Relaxed structures: RhTeBr

In RhTeBr, one Rh atom in 9 was replaced by Mn or Pd. All runs used one cell of 27 atoms, in which the atoms and the lattice relaxed.

RhTeBr (P3m1), relaxed in rVV10 (our DFT code):
{"group": "P3m1", "cell": {"a": 3.83, "c": 6.091}, "sites": [["Br", "1c", "2/3", "1/3", 0.7414], ["Rh", "1a", 0, 0, 0.0013], ["Te", "1b", "1/3", "2/3", 0.2325]]}

Mn substituting for Rh in RhTeBr (P3m1), 1 in 9, spin-polarized, relaxed in r2SCAN+rVV10 (our DFT code):
{"group": "R3m", "cell": {"a": 11.217, "c": 18.862}, "sites": [["Br", "9b", 0.2216, 0.1108, 0.4159], ["Br", "9b", 0.222, 0.4439, 0.7509], ["Br", "9b", 0.2221, 0.4442, 0.4157], ["Mn", "3a", 0, 0, 0.0066], ["Rh", "3a", 0, 0, 0.3328], ["Rh", "3a", 0, 0, 0.6658], ["Rh", "18c", 0.0017, 0.3341, 0.3336], ["Te", "9b", 0.0999, 0.55, 0.5885], ["Te", "9b", 0.1107, 0.5553, 0.9257], ["Te", "9b", 0.1108, 0.5554, 0.2591]]}

Mn substituting for Rh in RhTeBr (P3m1), 1 in 9, spin-polarized, relaxed in rVV10 (our DFT code):
{"group": "R3m", "cell": {"a": 11.477, "c": 18.388}, "sites": [["Br", "9b", 0.2198, 0.1099, 0.0868], ["Br", "9b", 0.222, 0.4439, 0.4185], ["Br", "9b", 0.222, 0.111, 0.4194], ["Mn", "3a", 0, 0, 0.0058], ["Rh", "3a", 0, 0, 0.3331], ["Rh", "3a", 0, 0, 0.6651], ["Rh", "18c", 0.0013, 0.3343, 0.3333], ["Te", "9b", 0.1039, 0.5519, 0.5864], ["Te", "9b", 0.1106, 0.5553, 0.2559], ["Te", "9b", 0.1108, 0.5554, 0.9231]]}

Mn substituting for Rh in RhTeBr (P3m1), 1 in 9, spin-polarized, relaxed in BEEF-vdW (VASP):
{"group": "R3m", "cell": {"a": 11.436, "c": 20.129}, "sites": [["Br", "9b", 0.2215, 0.1108, 0.4116], ["Br", "9b", 0.222, 0.4439, 0.747], ["Br", "9b", 0.222, 0.444, 0.4115], ["Mn", "3a", 0, 0, 0.0063], ["Rh", "3a", 0, 0, 0.3326], ["Rh", "3a", 0, 0, 0.6657], ["Rh", "18c", 0.0018, 0.3341, 0.3334], ["Te", "9b", 0.1001, 0.55, 0.5931], ["Te", "9b", 0.1108, 0.5554, 0.9298], ["Te", "9b", 0.1108, 0.5554, 0.2634]]}

Pd substituting for Rh in RhTeBr (P3m1), 1 in 9, spin-polarized, relaxed in r2SCAN+rVV10 (our DFT code):
{"group": "R3m", "cell": {"a": 11.232, "c": 18.576}, "sites": [["Br", "9b", 0.2198, 0.4396, 0.7528], ["Br", "9b", 0.2215, 0.1108, 0.4169], ["Br", "9b", 0.2221, 0.4441, 0.4162], ["Pd", "3a", 0, 0, 0.9997], ["Rh", "3a", 0, 0, 0.3328], ["Rh", "3a", 0, 0, 0.6659], ["Rh", "18c", 0.0006, 0.3334, 0.3334], ["Te", "9b", 0.1044, 0.5522, 0.59], ["Te", "9b", 0.1104, 0.5552, 0.2582], ["Te", "9b", 0.1109, 0.2219, 0.2576]]}

Pd substituting for Rh in RhTeBr (P3m1), 1 in 9, spin-polarized, relaxed in rVV10 (our DFT code):
{"group": "R3m", "cell": {"a": 11.519, "c": 18.128}, "sites": [["Br", "9b", 0.2196, 0.4392, 0.7558], ["Br", "9b", 0.2214, 0.1107, 0.4199], ["Br", "9b", 0.2222, 0.4444, 0.4191], ["Pd", "3a", 0, 0, 0.9994], ["Rh", "3a", 0, 0, 0.3325], ["Rh", "3a", 0, 0, 0.6654], ["Rh", "18c", 0.0008, 0.3334, 0.3332], ["Te", "9b", 0.104, 0.552, 0.5874], ["Te", "9b", 0.1103, 0.5552, 0.2555], ["Te", "9b", 0.1109, 0.2218, 0.2549]]}

Pd substituting for Rh in RhTeBr (P3m1), 1 in 9, spin-polarized, relaxed in BEEF-vdW (VASP):
{"group": "R3m", "cell": {"a": 11.46, "c": 19.716}, "sites": [["Br", "9b", 0.2191, 0.4382, 0.7491], ["Br", "9b", 0.2215, 0.1107, 0.4132], ["Br", "9b", 0.222, 0.4441, 0.4124], ["Pd", "3a", 0, 0, 0.9987], ["Rh", "3a", 0, 0, 0.3329], ["Rh", "3a", 0, 0, 0.6659], ["Rh", "18c", 0.0006, 0.3334, 0.3333], ["Te", "9b", 0.1025, 0.5512, 0.5938], ["Te", "9b", 0.1104, 0.5552, 0.2623], ["Te", "9b", 0.1108, 0.2215, 0.2616]]}
